Relaxed structures: Sn2Ge2SSe3

Biaxial strain was applied to Sn2Ge2SSe3 in the (001) plane. Positive strain is tensile. Indices refer to the conventional cell of the ordered crystal (Pm). The atoms and the rest of the lattice relaxed, so that the only stress is the imposed one.

Sn2Ge2SSe3 (Pm), relaxed in rev-vdW-DF2 (VASP):
{"group": "Pm", "cell": {"a": 4.464, "b": 3.985, "c": 11.161, "beta": 90.14}, "sites": [["Ge", "1a", 0.6509, 0, 0.6236], ["Ge", "1b", 0.1131, 0.5, 0.8638], ["S", "1b", 0.9936, 0.5, 0.6516], ["Se", "1a", 0.4943, 0, 0.8478], ["Se", "1a", 0.9743, 0, 0.3616], ["Se", "1b", 0.4707, 0.5, 0.1461], ["Sn", "1a", 0.9002, 0, 0.1114], ["Sn", "1b", 0.4028, 0.5, 0.3941]]}

Sn2Ge2SSe3 (Pm), +0.8% biaxial strain in the (001) plane, relaxed in rev-vdW-DF2 (VASP):
{"group": "Pm", "cell": {"a": 4.499, "b": 4.017, "c": 11.112, "beta": 90.18}, "sites": [["Ge", "1a", 0.6528, 0, 0.6232], ["Ge", "1b", 0.1152, 0.5, 0.864], ["S", "1b", 0.9908, 0.5, 0.6516], ["Se", "1a", 0.4917, 0, 0.8476], ["Se", "1a", 0.9778, 0, 0.3622], ["Se", "1b", 0.4737, 0.5, 0.1457], ["Sn", "1a", 0.8974, 0, 0.1115], ["Sn", "1b", 0.4006, 0.5, 0.3942]]}

Sn2Ge2SSe3 (Pm), +1.6% biaxial strain in the (001) plane, relaxed in rev-vdW-DF2 (VASP):
{"group": "Pm", "cell": {"a": 4.535, "b": 4.048, "c": 11.064, "beta": 90.23}, "sites": [["Ge", "1a", 0.6552, 0, 0.6227], ["Ge", "1b", 0.1178, 0.5, 0.8642], ["S", "1b", 0.9883, 0.5, 0.6517], ["Se", "1a", 0.4894, 0, 0.8473], ["Se", "1a", 0.9809, 0, 0.3627], ["Se", "1b", 0.4762, 0.5, 0.1454], ["Sn", "1a", 0.8941, 0, 0.1115], ["Sn", "1b", 0.3981, 0.5, 0.3946]]}

Sn2Ge2SSe3 (Pm), +2.4% biaxial strain in the (001) plane, relaxed in rev-vdW-DF2 (VASP):
{"group": "Pm", "cell": {"a": 4.57, "b": 4.08, "c": 11.01, "beta": 90.27}, "sites": [["Ge", "1a", 0.6571, 0, 0.6219], ["Ge", "1b", 0.1196, 0.5, 0.8642], ["S", "1b", 0.9851, 0.5, 0.6516], ["Se", "1a", 0.4864, 0, 0.8468], ["Se", "1a", 0.9849, 0, 0.3633], ["Se", "1b", 0.4797, 0.5, 0.1455], ["Sn", "1a", 0.8914, 0, 0.1114], ["Sn", "1b", 0.3956, 0.5, 0.3953]]}

Sn2Ge2SSe3 (Pm), +2.4% biaxial strain in the (001) plane, other dimensions held, relaxed in rev-vdW-DF2 (VASP):
{"group": "Pm", "cell": {"a": 4.57, "b": 4.08, "c": 11.162, "beta": 90.15}, "sites": [["Ge", "1a", 0.6566, 0, 0.6242], ["Ge", "1b", 0.1193, 0.5, 0.8622], ["S", "1b", 0.9868, 0.5, 0.6521], ["Se", "1a", 0.488, 0, 0.8463], ["Se", "1a", 0.9828, 0, 0.3623], ["Se", "1b", 0.4787, 0.5, 0.1462], ["Sn", "1a", 0.8922, 0, 0.1137], ["Sn", "1b", 0.3956, 0.5, 0.393]]}
